Relaxed structures: W2MoS3Se3

Sheets with different numbers of layers were taken from layered W2MoS3Se3, stacked as in the bulk. Each sheet stands free in vacuum, and its atoms and in-plane lattice relaxed.

A sheet of W2MoS3Se3 (Cm), 1 layer, relaxed in PBE+D3(BJ) (GPAW):
9
Lattice="8.5051 -0.0007 0 -0.61 3.1636 0 0 0 16.423" pbc="T T F"
Se 3.688 0.711 6.499
Se 0.588 1.754 6.547
S 6.094 2.816 6.693
W 1.858 0.358 8.23
W 4.293 2.468 8.228
Mo 7.261 1.4 8.256
S 3.685 0.71 9.763
S 6.064 2.81 9.81
Se 0.621 1.76 9.938

A sheet of W2MoS3Se3 (Cm), 2 layers, relaxed in PBE+D3(BJ) (GPAW):
18
Lattice="8.5046 -0.0005 0 -0.6099 3.1629 0 0 0 22.6585" pbc="T T F"
Se 3.69 0.712 6.487
Se 0.584 1.753 6.536
S 6.092 2.815 6.684
W 1.86 0.359 8.215
Mo 7.256 1.399 8.247
W 4.292 2.468 8.218
S 3.685 0.71 9.751
S 6.058 2.808 9.804
Se 0.621 1.76 9.913
Se 2.494 2.121 12.749
Se 7.891 3.162 12.804
S 5.504 1.061 12.934
W 3.706 0.714 14.474
W 0.662 1.768 14.479
Mo 6.058 2.808 14.501
S 2.488 2.12 16.01
S 5.475 1.056 16.056
Se 0.031 0.006 16.184
